Monoclinic Hf3ScGa2Al2 from first principles

Hf3ScGa2Al2 was modelled from Ti2GaAl (Cmmm; itself made from TiAl by substitution) by replacing Ti by Sc, then replacing 75% of the Sc by Hf in an ordered pattern.

How was it computed?
The geometry is from PBE (GPAW, 450 eV cutoff) under symmetry constraints. Values from the machine-learned potential MACE-MPA-0 follow a separate relaxation.

Computing times, on virtual CPUs of a shared server
Method | k-points | One run
PBE (GPAW) | 9×9×9 | 4.9 min on 6 CPUs
MACE-MPA-0 | n/a | under 1 s on 1 CPU
One run is the wall time to compute the 8-atom cell from scratch, at fixed geometry with those k-points, plus any analysis of its bands, orbitals and charges, which differs between methods.

The density of states is a broadened average over interpolated bands, and can be 20% or more from the value at the Fermi level itself.

What does the calculation predict?
Property | PBE | MACE-MPA-0
Formation energy (eV/atom) | −0.380 | −0.403
Volume per atom (Å³) | 18.79 | 18.52
Bulk modulus (GPa) | n/a | 101
Density of states within 0.4 eV of E_F (states/eV per atom) | 0.76 | n/a

It has no band gap in PBE, and the states at the Fermi level are mainly Hf d and Sc d.

What is known of its stability?
At 0 K, MACE-MPA-0 finds no imaginary vibration in a supercell of 64 atoms. Its PBE energy of mixing from Sc2GaAl and Hf2GaAl in the Cmmm structure is +18 meV/atom.

Where are the atoms?
data_Hf3ScGa2Al2
_symmetry_space_group_name_H-M 'C2/m'
_symmetry_Int_Tables_number 12
_cell_length_a 10.179
_cell_length_b 6.06
_cell_length_c 6.059
_cell_angle_alpha 90
_cell_angle_beta 126.46
_cell_angle_gamma 90
loop_
_atom_site_label
_atom_site_fract_x
_atom_site_fract_y
_atom_site_fract_z
Al1 0.25 0.25 0.5
Hf1 0 0 0.5
Hf2 0 0.5 0.5
Hf3 0 0.5 0
Sc1 0 0 0
Ga1 0.25 0.25 0